ScBiO2Te (I4mm)

This crystal was modelled from ScBiO2Se (I4mm; itself made from Bi2O2Se by substitution) by replacing Se by Te.

How was it computed?
VASP relaxed the cell in PBEsol, with PBE PAW potentials (O, Sc_sv, Te, Bi_d), a 520 eV cutoff, Gaussian smearing of 0.02 eV. That geometry also served for the hybrid PBE0 (VASP) and r2SCAN (GPAW). A copy was also relaxed with the machine-learned potential MACE-MPA-0.

Computing times, on virtual CPUs of a shared server
Method | k-points | One run
PBEsol (VASP) | 7×7×7 | not given
r2SCAN (GPAW) | 7×7×7 | 12 min on 2 CPUs
PBE0 (VASP) | 4×4×4 | not given
MACE-MPA-0 | n/a | under 1 s on 1 CPU
One run is the wall time to compute the 5-atom cell from scratch, at fixed geometry with those k-points, plus any analysis of its bands, orbitals and charges, which differs between methods.

Spin-orbit coupling is left out of the properties listed below, though the crystal holds Bi and Te. In PBEsol, the valence edge lies off the points of symmetry and was only roughly located, which at times puts the hole mass 10% or more off.

Where are the atoms?
data_ScBiO2Te
_symmetry_space_group_name_H-M 'I4mm'
_symmetry_Int_Tables_number 107
_cell_length_a 3.815
_cell_length_b 3.815
_cell_length_c 12.255
_cell_angle_alpha 90
_cell_angle_beta 90
_cell_angle_gamma 90
loop_
_atom_site_label
_atom_site_fract_x
_atom_site_fract_y
_atom_site_fract_z
O1 0 0.5 0.2395
Sc1 0 0 0.6654
Te1 0 0 0.0084
Bi1 0 0 0.3472

Bi has 4 O at 2.32 and 4 Te at 3.34 Å.

What does the calculation predict?
Property | Method and value
Band gap (eV) | PBEsol gives 0.63, PBE0 gives 1.85, r2SCAN gives 0.94
Formation energy (eV/atom) | PBEsol gives −1.877, MACE-MPA-0 gives −1.916
Volume per atom (Å³) | PBEsol gives 17.83, MACE-MPA-0 gives 18.57
Bulk modulus (GPa) | MACE-MPA-0 gives 79
Harmonic-mean hole mass (m_e) | PBEsol gives 0.30
Highest TO phonon at Γ (cm⁻¹) | PBEsol gives 476, MACE-MPA-0 gives 456

In PBEsol the gap is indirect; the valence edge is mainly Te p; the conduction edge is mainly Sc d and Bi p.

What is known of its stability?
At 0 K, PBEsol finds no imaginary vibration at the zone centre.